Relaxed structures: WMoN2

The amount of O in WMoN2 was varied, by putting it in place of one N atom (site 4 of 4) in cells of 32 and 8 atoms. In each cell the atoms and the lattice relaxed.

O substituting for N (site 4 of 4) in WMoN2 (P3m1), 6.25% O, relaxed in LDA:
{"group": "P3m1", "cell": {"a": 5.635, "c": 11.356}, "sites": [["Mo", "1b", "1/3", "2/3", 0.0016], ["Mo", "1b", "1/3", "2/3", 0.2488], ["Mo", "3d", 0.3392, 0.1696, 0.2507], ["Mo", "3d", 0.3419, 0.1709, 0.9986], ["N", "1a", 0, 0, 0.3699], ["N", "1c", "2/3", "1/3", 0.6302], ["N", "1c", "2/3", "1/3", 0.8715], ["N", "3d", 0.1666, 0.3331, 0.6306], ["N", "3d", 0.1667, 0.3334, 0.8695], ["N", "3d", 0.5003, 0.0006, 0.3738], ["N", "3d", 0.5005, 0.0009, 0.1286], ["O", "1a", 0, 0, 0.1254], ["W", "1b", "1/3", "2/3", 0.4991], ["W", "1b", "1/3", "2/3", 0.751], ["W", "3d", 0.3319, 0.1659, 0.4985], ["W", "3d", 0.3328, 0.1664, 0.7506]]}

O substituting for N (site 4 of 4) in WMoN2 (P3m1), 25% O, relaxed in LDA:
8
Lattice="2.7934 0 0 -1.3967 2.4191 0 0 0 11.7104" pbc="T T T"
O 0 1.613 1.336
Mo 0 0 3.086
N 0 1.613 4.45
W 0 0 5.909
N 1.397 0.806 7.392
W 0 0 8.778
N 1.397 0.806 10.146
Mo 0 0 11.599
